Crystal record: CsRbAgBiBr6 (P4mm)

This crystal was derived from Cs2AgBiBr6 (Fm-3m) by rearranging the Ag and Bi atoms into a pattern of space group P4/mmm, then replacing 50% of the Cs by Rb in an ordered pattern.

Method
VASP relaxed the cell in PBEsol, with PBE PAW potentials (Br, Rb_sv, Ag, Cs_sv, Bi_d), a 450 eV cutoff, Gaussian smearing of 0.1 eV. A copy was also relaxed with the machine-learned potential PET-OMAD-S and LDA (GPAW).

Computing times, on virtual CPUs of a shared server
Method | k-points | One run
PBEsol (VASP) | 6×6×3 | not given
LDA (GPAW) | 6×6×3 | 3.1 min on 4 CPUs
r2SCAN (VASP) | 6×6×3 | not given
PET-OMAD-S | n/a | under 1 s on 1 CPU
One run is the wall time to compute the 10-atom cell from scratch, at fixed geometry with those k-points, plus any analysis of its bands, orbitals and charges, which differs between methods.

A machine-learned potential finds that this structure, once disturbed, distorts and gains at least 24 meV per atom. The density of states is a broadened average over interpolated bands, and can be 20% or more from the value at the Fermi level itself. The orbitals' densities at the program's own Fermi level add up to more than the PBEsol density of states. Two such values in three are over 10% too low, and some by half. The formation energy's elemental references include the Br2 molecule.

Structure
data_CsRbAgBiBr6
_symmetry_space_group_name_H-M 'P4mm'
_symmetry_Int_Tables_number 99
_cell_length_a 5.6
_cell_length_b 5.6
_cell_length_c 11.417
_cell_angle_alpha 90
_cell_angle_beta 90
_cell_angle_gamma 90
loop_
_atom_site_label
_atom_site_fract_x
_atom_site_fract_y
_atom_site_fract_z
Br1 0 0.5 0.5002
Br2 0 0.5 0.0149
Br3 0.5 0.5 0.2492
Br4 0.5 0.5 0.7539
Ag1 0.5 0.5 0.5004
Bi1 0.5 0.5 0.0003
Rb1 0 0 0.6777
Cs1 0 0 0.2883

Stability
At 0 K, PET-OMAD-S finds it unstable, with imaginary vibration in a supercell of 40 atoms (down to 60i cm⁻¹).

Properties
Property | PBEsol | PET-OMAD-S | LDA
Formation energy (eV/atom) | −1.182 | −1.171 | n/a
Volume per atom (Å³) | 35.81 | 36.06 | 33.95
Density of states within 0.4 eV of E_F (states/eV per atom) | 0.10 | n/a | 0.11

It has no band gap in PBEsol, and the states at the Fermi level are mainly Bi p, Br p and Ag d.